Relaxed structures: KTaO3

Hydrostatic pressure was applied to KTaO3. The atoms and the lattice relaxed at each pressure.

KTaO3 (Pm-3m), at 2 GPa, relaxed in PBEsol (VASP):
{"group": "Pm-3m", "cell": {"a": 3.977}, "sites": [["K", "1b", 0.5, 0.5, 0.5], ["O", "3d", 0, 0, 0.5], ["Ta", "1a", 0, 0, 0]]}

KTaO3 (Pm-3m), at 2 GPa, relaxed in LDA (GPAW):
{"group": "Pm-3m", "cell": {"a": 3.935}, "sites": [["K", "1b", 0.5, 0.5, 0.5], ["O", "3d", 0, 0, 0.5], ["Ta", "1a", 0, 0, 0]]}

KTaO3 (Pm-3m), at 4 GPa, relaxed in PBEsol (VASP):
{"group": "Pm-3m", "cell": {"a": 3.965}, "sites": [["K", "1b", 0.5, 0.5, 0.5], ["O", "3d", 0, 0, 0.5], ["Ta", "1a", 0, 0, 0]]}

KTaO3 (Pm-3m), at 4 GPa, relaxed in LDA (GPAW):
{"group": "Pm-3m", "cell": {"a": 3.923}, "sites": [["K", "1b", 0.5, 0.5, 0.5], ["O", "3d", 0, 0, 0.5], ["Ta", "1a", 0, 0, 0]]}

KTaO3 (Pm-3m), at 6 GPa, relaxed in PBEsol (VASP):
{"group": "Pm-3m", "cell": {"a": 3.954}, "sites": [["K", "1b", 0.5, 0.5, 0.5], ["O", "3d", 0, 0, 0.5], ["Ta", "1a", 0, 0, 0]]}

KTaO3 (Pm-3m), at 6 GPa, relaxed in LDA (GPAW):
{"group": "Pm-3m", "cell": {"a": 3.912}, "sites": [["K", "1b", 0.5, 0.5, 0.5], ["O", "3d", 0, 0, 0.5], ["Ta", "1a", 0, 0, 0]]}
